Relaxed structures: Sn3S5Se

Biaxial strain was applied to Sn3S5Se in the (0001) plane. Positive strain is tensile. The atoms and the rest of the lattice relaxed, so that the only stress is the imposed one.

Sn3S5Se (P31m), relaxed in HSE06+D3(BJ):
{"group": "P31m", "cell": {"a": 6.322, "c": 5.789}, "sites": [["S", "2b", "1/3", "2/3", 0.2469], ["S", "3c", 0, 0.3333, 0.7475], ["Se", "1a", 0, 0, 0.272], ["Sn", "3c", 0, 0.6635, 0.9973]]}

Sn3S5Se (P31m), -1.5% biaxial strain in the (0001) plane, relaxed in r2SCAN+D3(BJ):
{"group": "P31m", "cell": {"a": 6.289, "c": 6.084}, "sites": [["S", "2b", "1/3", "2/3", 0.2395], ["S", "3c", 0, 0.333, 0.7548], ["Se", "1a", 0, 0, 0.2645], ["Sn", "3c", 0, 0.6638, 0.9974]]}

Sn3S5Se (P31m), -1.5% biaxial strain in the (0001) plane, relaxed in rVV10:
{"group": "P31m", "cell": {"a": 6.436, "c": 5.977}, "sites": [["S", "2b", "1/3", "2/3", 0.2482], ["S", "3c", 0, 0.3335, 0.7456], ["Se", "1a", 0, 0, 0.2749], ["Sn", "3c", 0, 0.6634, 0.9973]]}

Sn3S5Se (P31m), -1.5% biaxial strain in the (0001) plane, relaxed in HSE06+D3(BJ):
{"group": "P31m", "cell": {"a": 6.227, "c": 5.857}, "sites": [["S", "2b", "1/3", "2/3", 0.2474], ["S", "3c", 0, 0.3333, 0.7469], ["Se", "1a", 0, 0, 0.2725], ["Sn", "3c", 0, 0.6639, 0.9973]]}

Sn3S5Se (P31m), -0.75% biaxial strain in the (0001) plane, relaxed in r2SCAN+D3(BJ):
{"group": "P31m", "cell": {"a": 6.336, "c": 6.051}, "sites": [["S", "2b", "1/3", "2/3", 0.2393], ["S", "3c", 0, 0.333, 0.755], ["Se", "1a", 0, 0, 0.2642], ["Sn", "3c", 0, 0.6636, 0.9974]]}

Sn3S5Se (P31m), -0.75% biaxial strain in the (0001) plane, relaxed in rVV10:
{"group": "P31m", "cell": {"a": 6.485, "c": 5.933}, "sites": [["S", "2b", "1/3", "2/3", 0.2485], ["S", "3c", 0, 0.3335, 0.7453], ["Se", "1a", 0, 0, 0.2752], ["Sn", "3c", 0, 0.6632, 0.9973]]}

Sn3S5Se (P31m), -0.75% biaxial strain in the (0001) plane, relaxed in HSE06+D3(BJ):
{"group": "P31m", "cell": {"a": 6.274, "c": 5.824}, "sites": [["S", "2b", "1/3", "2/3", 0.2471], ["S", "3c", 0, 0.3333, 0.7472], ["Se", "1a", 0, 0, 0.2722], ["Sn", "3c", 0, 0.6637, 0.9973]]}

Sn3S5Se (P31m), +0.75% biaxial strain in the (0001) plane, relaxed in r2SCAN+D3(BJ):
{"group": "P31m", "cell": {"a": 6.432, "c": 5.98}, "sites": [["S", "2b", "1/3", "2/3", 0.2391], ["S", "3c", 0, 0.3331, 0.7553], ["Se", "1a", 0, 0, 0.2639], ["Sn", "3c", 0, 0.6633, 0.9974]]}

Sn3S5Se (P31m), +0.75% biaxial strain in the (0001) plane, relaxed in rVV10:
{"group": "P31m", "cell": {"a": 6.583, "c": 5.84}, "sites": [["S", "2b", "1/3", "2/3", 0.2495], ["S", "3c", 0, 0.3336, 0.7443], ["Se", "1a", 0, 0, 0.2762], ["Sn", "3c", 0, 0.6627, 0.9973]]}

Sn3S5Se (P31m), +0.75% biaxial strain in the (0001) plane, relaxed in HSE06+D3(BJ):
{"group": "P31m", "cell": {"a": 6.369, "c": 5.752}, "sites": [["S", "2b", "1/3", "2/3", 0.2468], ["S", "3c", 0, 0.3333, 0.7476], ["Se", "1a", 0, 0, 0.2718], ["Sn", "3c", 0, 0.6633, 0.9973]]}

Sn3S5Se (P31m), +1.5% biaxial strain in the (0001) plane, relaxed in r2SCAN+D3(BJ):
{"group": "P31m", "cell": {"a": 6.48, "c": 5.942}, "sites": [["S", "2b", "1/3", "2/3", 0.239], ["S", "3c", 0, 0.3331, 0.7553], ["Se", "1a", 0, 0, 0.2639], ["Sn", "3c", 0, 0.6631, 0.9974]]}

Sn3S5Se (P31m), +1.5% biaxial strain in the (0001) plane, relaxed in rVV10:
{"group": "P31m", "cell": {"a": 6.632, "c": 5.79}, "sites": [["S", "2b", "1/3", "2/3", 0.2502], ["S", "3c", 0, 0.3337, 0.7436], ["Se", "1a", 0, 0, 0.2769], ["Sn", "3c", 0, 0.6624, 0.9973]]}

Sn3S5Se (P31m), +1.5% biaxial strain in the (0001) plane, relaxed in HSE06+D3(BJ):
{"group": "P31m", "cell": {"a": 6.417, "c": 5.714}, "sites": [["S", "2b", "1/3", "2/3", 0.2467], ["S", "3c", 0, 0.3334, 0.7477], ["Se", "1a", 0, 0, 0.2717], ["Sn", "3c", 0, 0.6631, 0.9973]]}

Sn3S5Se (P31m), +1.5% biaxial strain in the (0001) plane, other dimensions held, relaxed in r2SCAN+D3(BJ):
{"group": "P31m", "cell": {"a": 6.48, "c": 6.017}, "sites": [["S", "2b", "1/3", "2/3", 0.2362], ["S", "3c", 0, 0.333, 0.7581], ["Se", "1a", 0, 0, 0.2611], ["Sn", "3c", 0, 0.6631, 0.9974]]}

Sn3S5Se (P31m), +1.5% biaxial strain in the (0001) plane, other dimensions held, relaxed in rVV10:
{"group": "P31m", "cell": {"a": 6.632, "c": 5.887}, "sites": [["S", "2b", "1/3", "2/3", 0.2463], ["S", "3c", 0, 0.3335, 0.7474], ["Se", "1a", 0, 0, 0.2732], ["Sn", "3c", 0, 0.6625, 0.9973]]}

Sn3S5Se (P31m), +1.5% biaxial strain in the (0001) plane, other dimensions held, relaxed in HSE06+D3(BJ):
{"group": "P31m", "cell": {"a": 6.417, "c": 5.789}, "sites": [["S", "2b", "1/3", "2/3", 0.2438], ["S", "3c", 0, 0.3333, 0.7505], ["Se", "1a", 0, 0, 0.2689], ["Sn", "3c", 0, 0.6631, 0.9973]]}
